Relaxed structures: CF4

In CF4, every C atom was replaced by Si, Ge, Sn or Pb. Each began in the structure of CF4, and the atoms and the lattice relaxed within its symmetry.

CF4 (C2/c), relaxed in rev-vdW-DF2 (Quantum ESPRESSO) (doubtful: two programs disagree under rev-vdW-DF2):
{"group": "C2/c", "cell": {"a": 8.514, "b": 4.302, "c": 8.36, "beta": 119.52}, "sites": [["C", "4e", 0, 0.187, 0.25], ["F", "8f", 0.1001, 0.3671, 0.2035], ["F", "8f", 0.109, 0.0064, 0.3935]]}

SiF4 (C2/c), relaxed in rev-vdW-DF2 (Quantum ESPRESSO) (doubtful: two programs disagree under rev-vdW-DF2):
{"group": "C2/c", "cell": {"a": 8.974, "b": 4.361, "c": 8.374, "beta": 116.99}, "sites": [["F", "8f", 0.1128, 0.473, 0.4147], ["F", "8f", 0.1146, 0.0517, 0.1976], ["Si", "4e", 0, 0.2622, 0.25]]}

SiF4 (C2/c), relaxed in r2SCAN+D3(BJ) (VASP) (doubtful: two programs disagree under rev-vdW-DF2):
{"group": "C2/c", "cell": {"a": 8.703, "b": 4.179, "c": 8.064, "beta": 116.99}, "sites": [["F", "8f", 0.1151, 0.4775, 0.4193], ["F", "8f", 0.1168, 0.0416, 0.1959], ["Si", "4e", 0, 0.2594, 0.25]]}

PbF4 (C2/c), relaxed in HSE06+D3 (VASP) (doubtful: two programs disagree under rev-vdW-DF2):
{"group": "C2/c", "cell": {"a": 6.827, "b": 5.055, "c": 7.154, "beta": 93.85}, "sites": [["F", "8f", 0.0589, 0.2181, 0.9661], ["F", "8f", 0.2092, 0.3529, 0.303], ["Pb", "4e", 0, 0.0557, 0.25]]}

PbF4 (C2/c), relaxed in rev-vdW-DF2 (Quantum ESPRESSO) (doubtful: two programs disagree under rev-vdW-DF2):
{"group": "C2/c", "cell": {"a": 6.869, "b": 5.118, "c": 7.196, "beta": 93.84}, "sites": [["F", "8f", 0.0582, 0.223, 0.9681], ["F", "8f", 0.2086, 0.368, 0.3039], ["Pb", "4e", 0, 0.06, 0.25]]}

PbF4 (C2/c), relaxed in r2SCAN+D3(BJ) (VASP) (doubtful: two programs disagree under rev-vdW-DF2):
{"group": "C2/c", "cell": {"a": 6.772, "b": 5.07, "c": 7.112, "beta": 93.69}, "sites": [["F", "8f", 0.0565, 0.2233, 0.9686], ["F", "8f", 0.2095, 0.3733, 0.3018], ["Pb", "4e", 0, 0.0626, 0.25]]}
